Cubic TiRuAgZn from first principles

This crystal was built from TiRuIrZn (F-43m) by replacing Ir by Ag.

r2SCAN: meta-GGA DFT (our DFT code), gave the structure
HSE06: hybrid DFT (our DFT code), relaxed for itself

Computing times, on virtual CPUs of a shared AMD EPYC server
Method | k-points | One run
r2SCAN (our DFT code) | 12×12×12 | 34 s on 1 CPU
TPSS (VASP) | 12×12×12 | not given
MS0 (VASP) | 12×12×12 | not given
HSE06 (our DFT code) | 10×10×10 | 32 s on 6 CPUs
PBEsol+DMFT (w2dynamics) | 16×16×16 | not given
One run is the wall time to compute the 4-atom cell from scratch, at fixed geometry with those k-points, plus any analysis of its bands, orbitals and charges, which differs between methods. DMFT's k-points and times are for primitive cells, which can have fewer atoms, and one run covers its bands and all the iterations of its loop.

The plasma energy is the unscreened one, from the bands' slopes on the Fermi surface, which was sampled on a fine grid of its own, and not on the k-mesh. It is not the plasmon's energy, which is shifted by transitions between bands. Among metals that have been measured, Drude fits to optical data mostly come within 10% of such values for simple and noble metals. They are up to about 40% lower for transition metals and their compounds, and lower still for strongly correlated ones. The product ρλ of resistivity and mean free path follows from the Fermi surface alone, which was sampled on a fine grid of its own, and not on the k-mesh. It assumes one mean free path λ for all electrons, and gives neither ρ nor λ by itself. The smaller it is, the less resistivity a thin film's or wire's surfaces add. As a guide to real films it is rough: among metals that have been measured, fits to resistivity against thickness match it for some, and are larger for most, at times tenfold. HSE06 tends to make a metal's bands too wide and its moments too large, so a GGA is often nearer to measurement.

Method | Formation energy (eV/atom) | Volume per atom (Å³) | Drude plasma energy (mean over directions), in eV | Resistivity times mean free path, ρλ (mean over directions), in 10⁻¹⁶ Ω m²
r2SCAN | −0.153 | 14.84 | 4.72 | 9.71
HSE06 | −0.165 | 14.86 | n/a | n/a

It has no band gap in r2SCAN, and the states at the Fermi level are mainly Ti d and Ru d. It has none in HSE06 either. Dynamical mean-field theory (PBEsol+DMFT in w2dynamics; U = 4.7 eV and J = 0.62 eV on Ru d; U = 3.7 eV and J = 0.57 eV on Ti d) describes the paramagnet at 600 K. Such results depend on U and J. The paramagnet is a Fermi liquid. It has a mass enhancement of 1.2 and no large unscreened d moment.

At 0 K, PBEsol in our DFT code finds it unstable against strain.

The crystal is cubic (F-43m). Its primitive cell in POSCAR format:
TiRuAgZn
1.0
0 3.0962 3.0962
3.0962 0 3.0962
3.0962 3.0962 0
Ti Zn Ru Ag
1 1 1 1
Direct
0 0 0
0.5 0.5 0.5
0.75 0.75 0.75
0.25 0.25 0.25